Relaxed structures: TiNbC2

The Ti and Nb atoms of TiNbC2 were arranged in different patterns on the sites that they share. All patterns used one cell of 16 atoms with 8 of these sites, and the atoms and the lattice relaxed.

TiNbC2 (P4/mmm), relaxed in r2SCAN (VASP):
{"group": "P4/mmm", "cell": {"a": 3.124, "c": 4.404}, "sites": [["C", "1a", 0, 0, 0], ["C", "1d", 0.5, 0.5, 0.5], ["Nb", "1c", 0.5, 0.5, 0], ["Ti", "1b", 0, 0, 0.5]]}

TiNbC2 (Imma), relaxed in r2SCAN (VASP):
{"group": "Imma", "cell": {"a": 6.24, "b": 8.829, "c": 6.236}, "sites": [["C", "4e", 0, 0.25, 0.004], ["C", "4e", 0, 0.25, 0.497], ["C", "8g", 0.25, 0.0017, 0.25], ["Nb", "4a", 0, 0, 0], ["Nb", "4d", 0.25, 0.25, 0.75], ["Ti", "4b", 0, 0, 0.5], ["Ti", "4c", 0.25, 0.25, 0.25]]}

TiNbC2 (Imma), relaxed in PBEsol (Quantum ESPRESSO):
{"group": "Imma", "cell": {"a": 6.189, "b": 8.756, "c": 6.184}, "sites": [["C", "4e", 0, 0.25, 0.5036], ["C", "4e", 0, 0.25, 0.9955], ["C", "8g", 0.25, 0.002, 0.75], ["Nb", "4a", 0, 0, 0], ["Nb", "4c", 0.25, 0.25, 0.25], ["Ti", "4b", 0, 0, 0.5], ["Ti", "4d", 0.25, 0.25, 0.75]]}

TiNbC2 (Fd-3m), relaxed in r2SCAN (VASP):
{"group": "Fd-3m", "origin": 2, "cell": {"a": 8.821}, "sites": [["C", "32e", 0.0018, 0.0018, 0.2482], ["Nb", "16d", 0, 0, 0.5], ["Ti", "16c", 0, 0, 0]]}

TiNbC2 (Fd-3m), relaxed in PBEsol (Quantum ESPRESSO):
{"group": "Fd-3m", "origin": 2, "cell": {"a": 8.748}, "sites": [["C", "32e", 0.002, 0.002, 0.248], ["Nb", "16d", 0, 0, 0.5], ["Ti", "16c", 0, 0, 0]]}
